Relaxed structures: Ba2CoPO6

In Ba2CoPO6, the spins of the Co atoms were started parallel, alternating in sign from one plane of Co to the next, or absent. Indices refer to the conventional cell of the ordered crystal (Fm-3m). The atoms, the lattice and the sizes of the moments relaxed in each state.

Ba2CoPO6 (Fm-3m), spins ferromagnetic, relaxed in PBEsol:
{"group": "Fm-3m", "cell": {"a": 7.715}, "sites": [["Ba", "8c", 0.25, 0.25, 0.25], ["Co", "4b", 0, 0, 0.5], ["O", "24e", 0, 0, 0.2274], ["P", "4a", 0, 0, 0]]}

Ba2CoPO6 (Fm-3m), spins ferromagnetic, relaxed in r2SCAN:
{"group": "Fm-3m", "cell": {"a": 7.77}, "sites": [["Ba", "8c", 0.25, 0.25, 0.25], ["Co", "4b", 0, 0, 0.5], ["O", "24e", 0, 0, 0.2256], ["P", "4a", 0, 0, 0]]}

Ba2CoPO6 (started in Fm-3m), spins alternating (001) planes, relaxed in PBEsol:
{"group": "I4/mmm", "cell": {"a": 5.643, "c": 7.462}, "sites": [["Ba", "4d", 0, 0.5, 0.25], ["Co", "2b", 0, 0, 0.5], ["O", "4e", 0, 0, 0.2574], ["O", "8h", 0.2121, 0.2121, 0], ["P", "2a", 0, 0, 0]]}

Ba2CoPO6 (started in Fm-3m), spins alternating (001) planes, relaxed in r2SCAN:
{"group": "I4/mmm", "cell": {"a": 5.669, "c": 7.648}, "sites": [["Ba", "4d", 0, 0.5, 0.25], ["Co", "2b", 0, 0, 0.5], ["O", "4e", 0, 0, 0.2656], ["O", "8h", 0.2083, 0.2083, 0], ["P", "2a", 0, 0, 0]]}

Ba2CoPO6 (started in Fm-3m), spins alternating (111) planes, relaxed in PBEsol:
{"group": "R-3m", "cell": {"a": 5.449, "c": 13.371}, "sites": [["Ba", "6c", 0, 0, 0.25], ["Co", "3b", 0, 0, 0.5], ["O", "18h", 0.0292, 0.5146, 0.7424], ["P", "3a", 0, 0, 0]]}

Ba2CoPO6 (Fm-3m), no spin, relaxed in PBEsol:
{"group": "Fm-3m", "cell": {"a": 7.648}, "sites": [["Ba", "8c", 0.25, 0.25, 0.25], ["Co", "4b", 0, 0, 0.5], ["O", "24e", 0, 0, 0.2316], ["P", "4a", 0, 0, 0]]}

Ba2CoPO6 (Fm-3m), no spin, relaxed in r2SCAN:
{"group": "Fm-3m", "cell": {"a": 7.676}, "sites": [["Ba", "8c", 0.25, 0.25, 0.25], ["Co", "4b", 0, 0, 0.5], ["O", "24e", 0, 0, 0.2308], ["P", "4a", 0, 0, 0]]}
